Relaxed structures: CoO8Cl2

Sheets with different numbers of (0001) layers were taken from layered CoO8Cl2, stacked as in the bulk. Each sheet stands free in vacuum, and its atoms and in-plane lattice relaxed.

CoO8Cl2 (R-3), spin-polarized, relaxed in rVV10:
{"group": "R-3", "cell": {"a": 4.827, "c": 21.253}, "sites": [["Cl", "6c", 0, 0, 0.2505], ["Co", "3a", 0, 0, 0], ["O", "6c", 0, 0, 0.1832], ["O", "18f", 0.0099, 0.7143, 0.7247]]}

A sheet of CoO8Cl2 (R-3), 1 layer, spin-polarized, relaxed in r2SCAN+rVV10:
11
Lattice="4.7482 0 0 -2.3741 4.112 0 0 0 19.3819" pbc="T T F"
O 2.374 1.371 6.54
Cl 2.374 1.371 7.946
O 1.65 0.206 8.466
O 3.745 1.325 8.466
O 1.728 2.58 8.466
Co 0 0 9.691
O 0.646 1.532 10.916
O -1.371 2.787 10.916
O 0.725 3.906 10.916
Cl 0 2.741 11.436
O 0 2.741 12.842

A sheet of CoO8Cl2 (R-3), 1 layer, spin-polarized, relaxed in rVV10:
11
Lattice="4.8015 0 0 -2.4008 4.1582 0 0 0 19.3819" pbc="T T F"
O 2.401 1.386 6.484
Cl 2.401 1.386 7.914
O 1.665 0.191 8.444
O 3.803 1.347 8.444
O 1.734 2.62 8.444
Co 0 0 9.691
O 0.667 1.538 10.938
O -1.403 2.812 10.938
O 0.735 3.967 10.938
Cl 0 2.772 11.467
O 0 2.772 12.898

A sheet of CoO8Cl2 (R-3), 2 layers, spin-polarized, relaxed in r2SCAN+rVV10:
22
Lattice="4.762 0 0 -2.381 4.124 0 0 0 26.4667" pbc="T T F"
O 2.381 1.375 6.572
Cl 2.381 1.375 7.978
O 1.652 0.213 8.498
O 3.752 1.324 8.498
O 1.739 2.587 8.498
Co 0 0 9.722
O 0.647 1.539 10.938
O -1.371 2.794 10.938
O 0.725 3.914 10.938
Cl 0 2.749 11.455
O 0 2.749 12.862
O 0 0 13.605
Cl 0 0 15.011
O -0.647 1.21 15.529
O 1.656 2.959 15.529
O -1.01 4.079 15.529
Co 0 2.749 16.745
O 3.023 0.162 17.969
O 1.01 1.425 17.969
O 3.11 2.537 17.969
Cl 2.381 1.375 18.488
O 2.381 1.375 19.894

A sheet of CoO8Cl2 (R-3), 2 layers, spin-polarized, relaxed in rVV10:
22
Lattice="4.8137 0 0 -2.4069 4.1688 0 0 0 26.4667" pbc="T T F"
O 2.407 1.39 6.474
Cl 2.407 1.39 7.905
O 1.668 0.197 8.434
O 3.81 1.346 8.434
O 1.743 2.626 8.434
Co 0 0 9.679
O 0.669 1.546 10.916
O -1.403 2.817 10.916
O 0.734 3.975 10.916
Cl 0 2.779 11.443
O 0 2.779 12.874
O 0 0 13.593
Cl 0 0 15.024
O -0.669 1.234 15.55
O 1.673 2.973 15.55
O -1.004 4.131 15.55
Co 0 2.779 16.788
O 3.07 0.153 18.033
O 1.004 1.433 18.033
O 3.146 2.583 18.033
Cl 2.407 1.39 18.562
O 2.407 1.39 19.993
